Relaxed structures: LaIn2N3

The In and La atoms of LaIn2N3 were arranged in different patterns on the sites that they share. All patterns used one cell of 12 atoms with 6 of these sites, and the atoms and the lattice relaxed.

LaIn2N3 (P-3m1), P-3m1 order with 33% unlike pairs, relaxed in PBEsol:
{"group": "P-3m1", "cell": {"a": 3.478, "c": 8.162}, "sites": [["In", "2d", "1/3", "2/3", 0.6599], ["La", "1a", 0, 0, 0], ["N", "1b", 0, 0, 0.5], ["N", "2d", "1/3", "2/3", 0.1817]]}

LaIn2N3 (P-3m1), P3m1 order with 33% unlike pairs, relaxed in PBEsol:
{"group": "P-3m1", "cell": {"a": 3.478, "c": 16.327}, "sites": [["In", "1a", 0, 0, 0], ["In", "1b", 0, 0, 0.5], ["In", "2d", "1/3", "2/3", 0.8405], ["La", "2d", "1/3", "2/3", 0.3297], ["N", "2c", 0, 0, 0.2389], ["N", "2d", "1/3", "2/3", 0.0799], ["N", "2d", "1/3", "2/3", 0.5796]]}

LaIn2N3 (P-3m1), P-3m1 order with 17% unlike pairs, relaxed in PBEsol:
{"group": "P-3m1", "cell": {"a": 3.453, "c": 16.617}, "sites": [["In", "2c", 0, 0, 0.236], ["In", "2d", "1/3", "2/3", 0.0786], ["La", "2d", "1/3", "2/3", 0.5966], ["N", "1a", 0, 0, 0], ["N", "1b", 0, 0, 0.5], ["N", "2d", "1/3", "2/3", 0.3141], ["N", "2d", "1/3", "2/3", 0.8426]]}

LaIn2N3 (P-3m1), P3m1 order with 17% unlike pairs, relaxed in PBEsol:
{"group": "P-3m1", "cell": {"a": 3.453, "c": 16.617}, "sites": [["In", "2c", 0, 0, 0.236], ["In", "2d", "1/3", "2/3", 0.0786], ["La", "2d", "1/3", "2/3", 0.5966], ["N", "1a", 0, 0, 0], ["N", "1b", 0, 0, 0.5], ["N", "2d", "1/3", "2/3", 0.3141], ["N", "2d", "1/3", "2/3", 0.8426]]}
